Monoclinic ZrW2TaSi4 from first principles

ZrW2TaSi4 was derived from ZrW2TiSi4 (Pm; itself made from TiSi by substitution) by replacing Ti by Ta.

Method
We optimised the atoms and lattice with plane-wave PBEsol in VASP, keeping the symmetry. For comparison we relaxed it with the machine-learned potential SevenNet-l3i5.

Computing times, on virtual CPUs of a shared server
Method | k-points | One run
PBEsol (VASP) | 8×10×6 | not given
r2SCAN (Quantum ESPRESSO) | 8×10×6 | 8.7 min on 16 CPUs
SevenNet-l3i5 | n/a | under 1 s on 1 CPU
One run is the wall time to compute the 8-atom cell from scratch, at fixed geometry with those k-points, plus any analysis of its bands, orbitals and charges, which differs between methods.

The density of states is a broadened average over interpolated bands, and can be 20% or more from the value at the Fermi level itself.

Structure
The crystal is monoclinic (Pm). Its primitive cell in JSON:
{"lattice_angstrom": [[0.0, -0.0868, 4.8809], [4.0462, 0.0, 0.0], [0.0, 6.0979, 0.0067]], "species": ["Si", "Si", "Si", "Si", "Ta", "Zr", "W", "W"], "fractional": [[0.847, 0.5, 0.5498], [0.1396, 0.0, 0.4654], [0.3652, 0.0, 0.9489], [0.6485, 0.5, 0.0388], [0.3599, 0.5, 0.6756], [0.1413, 0.5, 0.1769], [0.6369, 0.0, 0.324], [0.8616, 0.0, 0.8205]]}

Stability
At 0 K, SevenNet-l3i5 finds a vibration that is very soft or unstable.

Properties
Method | Formation energy (eV/atom) | Volume per atom (Å³) | Bulk modulus (GPa) | Density of states at E_F (states/eV per atom)
PBEsol | −0.345 | 15.05 | n/a | 0.62
SevenNet-l3i5 | −0.353 | 15.29 | 206 | n/a

It has no band gap in PBEsol, and the states at the Fermi level are mainly W d and Ta d.